BaYLiSe3 (P21/m)

BaYLiSe3 was built from BaYCuSe3 (P21/m) by replacing Cu by Li.

How was it computed?
We optimised the atoms and lattice with plane-wave PBEsol in VASP, keeping the symmetry. For comparison we relaxed it with the hybrid HSE06 (VASP), the machine-learned potential PET-OMAD-S and r2SCAN (GPAW).

Computing times, on virtual CPUs of a shared Intel Xeon server
Method | k-points | One run
PBEsol (VASP) | 3×6×3 | not given
r2SCAN (GPAW) | 3×6×3 | 17 min on 8 CPUs
mBEEF (VASP) | 3×6×3 | not given
RS-DDH (VASP) | 2×3×2 | not given
HSE06 (VASP) | 2×4×2 | not given
PET-OMAD-S | n/a | under 1 s on 1 CPU
One run is the wall time to compute the 12-atom cell from scratch, at fixed geometry with those k-points, plus any analysis of its bands, orbitals and charges, which differs between methods. One run of RS-DDH (VASP) leaves out the run for its permittivity. Semilocal runs correct the energies, forces and stresses of HSE06 (VASP) for a coarse k-mesh, and a single run's time leaves them out.

The HSE06 k-mesh is coarse, which can put its gap about 0.05 eV off.

Where are the atoms?
The crystal is monoclinic, P21/m (No. 11), with a = 8.689 Å, b = 4.187 Å, c = 9.137 Å, β = 105.0°. Its sites are Li 2e (0.086, 3/4, 0.592); Se 2e (0.887, 1/4, 0.129), 2e (0.449, 1/4, 0.165), 2e (0.213, 1/4, 0.524); Y 2e (0.328, 1/4, 0.842); Ba 2e (0.195, 3/4, 0.244). Y has 6 Se at 2.82 to 2.86 Å.

What does the calculation predict?
Property | PBEsol | HSE06 | PET-OMAD-S | r2SCAN
Band gap (eV) | 1.26 | 2.27 | n/a | 1.82
Formation energy (eV/atom) | −1.836 | −2.059 | −1.827 | n/a
Volume per atom (Å³) | 26.75 | 27.66 | 26.87 | 28.00
Bulk modulus (GPa) | 44 | n/a | 41 | 43
Harmonic-mean electron mass (m_e) | 0.432 | n/a | n/a | n/a
Shear modulus (GPa) | 26 | n/a | 24 | 26
Debye temperature from elasticity (K) | 255 | n/a | 248 | 257

In PBEsol the gap is nearly direct; the valence edge is mainly Se p; the conduction edge is mainly Y d.

What is known of its stability?
At 0 K, PBEsol finds no imaginary vibration at the zone centre.